Orthorhombic MgZnHgTe3 from first principles

This crystal was derived from PbCdHgS3 (Imm2; itself made from CdS by substitution) by replacing S by Te, then replacing Cd by Zn, then replacing Pb by Mg, then rearranging the Hg and Mg atoms into a pattern of space group C222.

The geometry is from PBEsol (420 eV cutoff) under symmetry constraints. Single-point runs followed with r2SCAN+D3(BJ)-ATM. Values from the machine-learned potential PET-MAD-S 1.6 follow a separate relaxation.

Computing times, on virtual CPUs of a shared Intel Xeon (Granite Rapids) server
Method | k-points | One run
PBEsol | 4×4×4 | 4.2 min on 1 CPU
r2SCAN+D3(BJ)-ATM | 4×4×4 | 4.4 min on 1 CPU
PET-MAD-S 1.6 | n/a | under 1 s on 1 CPU
One run is the wall time to compute the 12-atom cell from scratch, at fixed geometry with those k-points, plus any analysis of its bands, orbitals and charges, which differs between methods.

Spin-orbit coupling is left out of the properties listed below, though the crystal holds Hg and Te.

Orthorhombic, C222 (No. 21), with a = 6.306 Å, b = 19.248 Å, c = 6.287 Å
Te 8l (0.247, 0.0750, 0.747), 4k (1/4, 1/4, 0.255)
Zn 2c (0, 1/2, 1/2), 2a (0, 0, 0)
Hg 4g (0, 0.3378, 0)
Mg 4h (0, 0.1633, 1/2)

Mg has 4 Te at 2.77 to 2.78 Å; Zn has 4 Te at 2.65 Å; Hg has 4 Te at 2.81 Å.

Property | PBEsol | PET-MAD-S 1.6 | r2SCAN+D3(BJ)-ATM
Band gap (eV) | 0.71 | n/a | 1.21
Formation energy (eV/atom) | −0.440 | −0.619 | n/a
Volume per atom (Å³) | 31.79 | 32.43 | n/a
Bulk modulus (GPa) | n/a | 41 | n/a
Harmonic-mean electron mass (m_e) | 0.072 | n/a | 0.113
Harmonic-mean hole mass (m_e) | 0.17 | n/a | 0.26

In PBEsol the gap is direct in this ordered cell; the valence edge is mainly Te p.

At 0 K, PET-MAD-S 1.6 finds no imaginary vibration in a supercell of 48 atoms.